Relaxed structures: Al6PAs5

One point defect at a time was put into Al6PAs5: As vacancy (site 1 of 5); As vacancy (site 3 of 5). The perfect cell has 24 atoms. Its lattice was held, and the atoms relaxed.

Al6PAs5 (Cm), relaxed in LDA (GPAW):
{"group": "Cm", "cell": {"a": 20.573, "b": 3.964, "c": 6.858, "beta": 109.43}, "sites": [["Al", "2a", 0.0005, 0.5, 0.5013], ["Al", "2a", 0.1681, 0.5, 0.008], ["Al", "2a", 0.1685, 0, 0.4953], ["Al", "2a", 0.3302, 0.5, 0.4961], ["Al", "2a", 0.3333, 0, 0.0007], ["Al", "2a", 0.4994, 0.5, 0.9986], ["As", "2a", 0.0425, 0, 0.3745], ["As", "2a", 0.0425, 0.5, 0.8772], ["As", "2a", 0.2082, 0, 0.8745], ["As", "2a", 0.3741, 0.5, 0.8724], ["As", "2a", 0.3745, 0, 0.3762], ["P", "2a", 0.2081, 0.5, 0.3752]]}

A neutral As vacancy (site 1 of 5) in Al6PAs5 (Cm), 24-atom cell, relaxed in LDA (GPAW):
23
Lattice="-2.2882 -3.9644 6.4652 2.2882 -3.9644 -6.4652 8.0027 1.9822 6.463" pbc="T T T"
Al 3.419 -3.978 -0.931
As 7.986 -1.978 -0.808
Al 0.399 -3.969 -0.178
Al 10.284 -1.976 0.007
P 4.11 -1.987 0.281
Al 6.377 -1.991 1.019
As 0.445 -5.933 1.332
As 0.446 -1.994 1.307
Al 2.735 -5.996 2.195
Al 2.706 -1.929 2.195
As 6.854 -3.96 2.383
As 6.774 -0.001 2.396
As 3.058 -3.956 3.526
As 2.889 -0.005 3.682
Al 5.361 -3.943 4.312
Al 5.271 -0.023 4.35
As -0.749 -3.961 4.576
Al 1.545 -3.961 5.464
As 5.927 -1.984 5.649
P 1.881 -1.978 6.747
Al 4.208 -1.974 7.444
Al 6.831 -3.959 9.628
Al 6.882 -0.012 9.617

A neutral As vacancy (site 3 of 5) in Al6PAs5 (Cm), 24-atom cell, relaxed in LDA (GPAW):
23
Lattice="-2.2882 -3.9644 6.4652 2.2882 -3.9644 -6.4652 8.0027 1.9822 6.463" pbc="T T T"
As 1.563 -3.974 -1.876
Al 3.859 -3.951 -1.026
Al 0.041 -4.042 0.043
P 4.209 -1.961 0.277
Al 6.435 -1.931 1.094
As 0.34 -6.161 1.202
As 0.391 -1.981 1.314
Al 2.659 -6.006 2.089
Al 2.748 -1.886 2.168
As 6.863 -3.96 2.414
Al -1.075 -5.973 3.169
Al -1.105 -2.006 3.234
As 2.967 -3.97 3.475
As 3.225 0.084 3.613
Al 5.286 -3.894 4.291
Al 5.589 0.249 4.535
As -0.831 -4.008 4.59
Al 1.48 -3.953 5.454
As 5.739 -1.946 5.679
Al 7.587 1.779 6.229
P 1.901 -1.978 6.731
Al 4.141 -1.99 7.522
As 4.598 -3.936 8.911
